Relaxed structures: MgHgSe2

Biaxial strain was applied to MgHgSe2 in the (001) plane. Positive strain is tensile. Indices refer to the conventional cell of the ordered crystal (Pm). On the cubic axes of the simpler crystal in which Mg and Hg aren't told apart, (001) is of the type {110}. The atoms and the rest of the lattice relaxed, so that the only stress is the imposed one.

MgHgSe2 (Pm), relaxed in PBEsol (VASP):
{"group": "Pm", "cell": {"a": 5.997, "b": 4.299, "c": 12.803, "beta": 90.01}, "sites": [["Hg", "1a", 0.0009, 0, 0.6705], ["Hg", "1a", 0.9998, 0, 0.0049], ["Hg", "1b", 0.5001, 0.5, 0.4931], ["Mg", "1a", 0.0028, 0, 0.3313], ["Mg", "1b", 0.5015, 0.5, 0.1668], ["Mg", "1b", 0.5018, 0.5, 0.8337], ["Se", "1a", 0.7372, 0, 0.8366], ["Se", "1a", 0.7383, 0, 0.1729], ["Se", "1a", 0.7587, 0, 0.4962], ["Se", "1b", 0.2382, 0.5, 0.3256], ["Se", "1b", 0.2596, 0.5, 0.668], ["Se", "1b", 0.2611, 0.5, 0.0003]]}

MgHgSe2 (Pm), -0.5% biaxial strain in the (001) plane, relaxed in PBEsol (VASP):
{"group": "Pm", "cell": {"a": 5.967, "b": 4.278, "c": 12.869, "beta": 90.01}, "sites": [["Hg", "1a", 0.9985, 0, 0.005], ["Hg", "1a", 0.9997, 0, 0.6709], ["Hg", "1b", 0.4991, 0.5, 0.4929], ["Mg", "1a", 0.0019, 0, 0.3316], ["Mg", "1b", 0.5006, 0.5, 0.1665], ["Mg", "1b", 0.5006, 0.5, 0.8335], ["Se", "1a", 0.7378, 0, 0.8368], ["Se", "1a", 0.7393, 0, 0.173], ["Se", "1a", 0.7601, 0, 0.4965], ["Se", "1b", 0.2392, 0.5, 0.3255], ["Se", "1b", 0.261, 0.5, 0.6678], ["Se", "1b", 0.2623, 0.5, 0.0002]]}

MgHgSe2 (Pm), +0.5% biaxial strain in the (001) plane, relaxed in PBEsol (VASP):
{"group": "Pm", "cell": {"a": 6.027, "b": 4.321, "c": 12.74, "beta": 90.0}, "sites": [["Hg", "1a", 0.0011, 0, 0.0047], ["Hg", "1a", 0.002, 0, 0.6702], ["Hg", "1b", 0.5012, 0.5, 0.4934], ["Mg", "1a", 0.0036, 0, 0.3311], ["Mg", "1b", 0.5022, 0.5, 0.167], ["Mg", "1b", 0.503, 0.5, 0.8338], ["Se", "1a", 0.7365, 0, 0.8365], ["Se", "1a", 0.7374, 0, 0.1728], ["Se", "1a", 0.7573, 0, 0.496], ["Se", "1b", 0.2373, 0.5, 0.3257], ["Se", "1b", 0.2583, 0.5, 0.6683], ["Se", "1b", 0.26, 0.5, 0.0004]]}

MgHgSe2 (Pm), +1% biaxial strain in the (001) plane, relaxed in PBEsol (VASP):
{"group": "Pm", "cell": {"a": 6.057, "b": 4.342, "c": 12.677, "beta": 90.0}, "sites": [["Hg", "1a", 0.0023, 0, 0.0046], ["Hg", "1a", 0.0031, 0, 0.6699], ["Hg", "1b", 0.5022, 0.5, 0.4936], ["Mg", "1a", 0.0044, 0, 0.3309], ["Mg", "1b", 0.503, 0.5, 0.1672], ["Mg", "1b", 0.5041, 0.5, 0.8339], ["Se", "1a", 0.7359, 0, 0.8364], ["Se", "1a", 0.7366, 0, 0.1728], ["Se", "1a", 0.7561, 0, 0.4958], ["Se", "1b", 0.2365, 0.5, 0.3259], ["Se", "1b", 0.257, 0.5, 0.6685], ["Se", "1b", 0.2589, 0.5, 0.0005]]}

MgHgSe2 (Pm), +1% biaxial strain in the (001) plane, other dimensions held, relaxed in PBEsol (VASP):
{"group": "Pm", "cell": {"a": 6.057, "b": 4.342, "c": 12.803, "beta": 90.01}, "sites": [["Hg", "1a", 0.001, 0, 0.0043], ["Hg", "1a", 0.002, 0, 0.6698], ["Hg", "1b", 0.5011, 0.5, 0.4939], ["Mg", "1a", 0.0036, 0, 0.3311], ["Mg", "1b", 0.5022, 0.5, 0.1672], ["Mg", "1b", 0.5029, 0.5, 0.834], ["Se", "1a", 0.7369, 0, 0.8362], ["Se", "1a", 0.738, 0, 0.1725], ["Se", "1a", 0.7569, 0, 0.496], ["Se", "1b", 0.2379, 0.5, 0.3261], ["Se", "1b", 0.2578, 0.5, 0.6684], ["Se", "1b", 0.2597, 0.5, 0.0006]]}
